Computed properties of K2YBiTe4 (P2/m)

This crystal was built from Na2YBiTe4 (P2/m) by replacing Na by K.

Our DFT code relaxed the cell in r2SCAN, with our DFT code's soft PAW datasets, plane waves to 500 eV, Gaussian smearing of 0.02 eV. That geometry also served for G0W0@r2SCAN (VASP). A copy was also relaxed with PBEsol (our DFT code) and the machine-learned potential PET-OMat-S.

Computing times, on virtual CPUs of a shared AMD EPYC server
Method | k-points | One run
r2SCAN (our DFT code) | 4×6×3 | 80 s on 1 CPU
PBEsol (our DFT code) | 4×6×3 | 45 s on 1 CPU
v2-sregTM (VASP) | 4×6×3 | not given
mBJ (VASP) | 4×6×3 | not given
B3PW91 (VASP) | 2×3×2 | not given
HSE06 (VASP) | 2×3×2 | not given
G0W0@r2SCAN (VASP) | 2×4×2 | not given
evGW0@PBEsol (VASP) | 2×4×2 | not given
PET-OMat-S | n/a | under 1 s on 1 CPU
One run is the wall time to compute the 8-atom cell from scratch, at fixed geometry with those k-points, plus any analysis of its bands, orbitals and charges, which differs between methods.

The G0W0@r2SCAN gap is rough, as its basis and k-mesh aren't fully converged. Spin-orbit coupling is left out of the properties listed below, though the crystal holds Bi and Te.

Monoclinic, P2/m (No. 10), with a = 7.885 Å, b = 4.529 Å, c = 8.589 Å, β = 107.6°
K 1a (0, 0, 0), 1e (1/2, 1/2, 0)
Y 1f (0, 1/2, 1/2)
Te 2m (0.233, 0, 0.710), 2n (0.258, 1/2, 0.288)
Bi 1g (1/2, 0, 1/2)

K has 6 Te at 3.51 to 3.55 Å; Y has 6 Te at 3.11 to 3.12 Å; Bi has 6 Te at 3.16 Å.

At 0 K, r2SCAN finds no imaginary vibration at the zone centre.

Property | Method and value
Band gap (eV) | r2SCAN gives 1.93, G0W0@r2SCAN gives 2.48, PBEsol gives 1.52
Formation energy (eV/atom) | r2SCAN gives −1.205, PBEsol gives −0.996, PET-OMat-S gives −1.020
Volume per atom (Å³) | r2SCAN gives 36.54, PBEsol gives 35.23, PET-OMat-S gives 37.19
Mean static permittivity | r2SCAN gives 19.6, PBEsol gives 18.7
Bulk modulus (GPa) | PBEsol gives 29, PET-OMat-S gives 26
Harmonic-mean hole mass (m_e) | PBEsol gives 0.51
Long-wavelength refractive index | r2SCAN gives 2.75, PBEsol gives 2.94

In r2SCAN the gap is nearly direct; the valence edge is mainly Te p. The self-consistent evGW0@PBEsol in the program VASP gives a band gap of 2.38 eV.